Relaxed structures: BiNbO4

In BiNbO4, every Bi atom was replaced by As or Sb. Each began in the structure of BiNbO4, and the atoms and the lattice relaxed within its symmetry.

AsNbO4 (P-1), relaxed in PBEsol:
{"group": "P-1", "cell": {"a": 5.411, "b": 7.555, "c": 8.082, "alpha": 102.08, "beta": 91.56, "gamma": 93.13}, "sites": [["As", "2i", 0.1388, 0.8652, 0.6426], ["As", "2i", 0.2972, 0.8717, 0.1708], ["Nb", "2i", 0.2306, 0.3401, 0.6922], ["Nb", "2i", 0.2481, 0.3284, 0.1713], ["O", "2i", 0.0199, 0.9159, 0.3161], ["O", "2i", 0.0652, 0.8151, 0.8415], ["O", "2i", 0.0737, 0.549, 0.2421], ["O", "2i", 0.1406, 0.2836, 0.4521], ["O", "2i", 0.2782, 0.3342, 0.9496], ["O", "2i", 0.4042, 0.0994, 0.1786], ["O", "2i", 0.4412, 0.5446, 0.7102], ["O", "2i", 0.4868, 0.1652, 0.6701]]}

SbNbO4 (P21/c), relaxed in r2SCAN:
{"group": "P2_1/c", "cell": {"a": 7.618, "b": 5.383, "c": 8.36, "beta": 101.23}, "sites": [["Nb", "4e", 0.3387, 0.733, 0.1732], ["O", "4e", 0.0966, 0.5356, 0.1902], ["O", "4e", 0.1817, 0.0162, 0.1609], ["O", "4e", 0.3243, 0.6848, 0.9584], ["O", "4e", 0.4411, 0.0859, 0.7719], ["Sb", "4e", 0.1442, 0.2269, 0.3453]]}

SbNbO4 (P21/c), relaxed in PBEsol:
{"group": "P2_1/c", "cell": {"a": 7.572, "b": 5.377, "c": 8.137, "beta": 100.46}, "sites": [["Nb", "4e", 0.3384, 0.7302, 0.1739], ["O", "4e", 0.0987, 0.5344, 0.1893], ["O", "4e", 0.1825, 0.0144, 0.1511], ["O", "4e", 0.3259, 0.6721, 0.9518], ["O", "4e", 0.4385, 0.0899, 0.778], ["Sb", "4e", 0.1482, 0.2215, 0.3488]]}
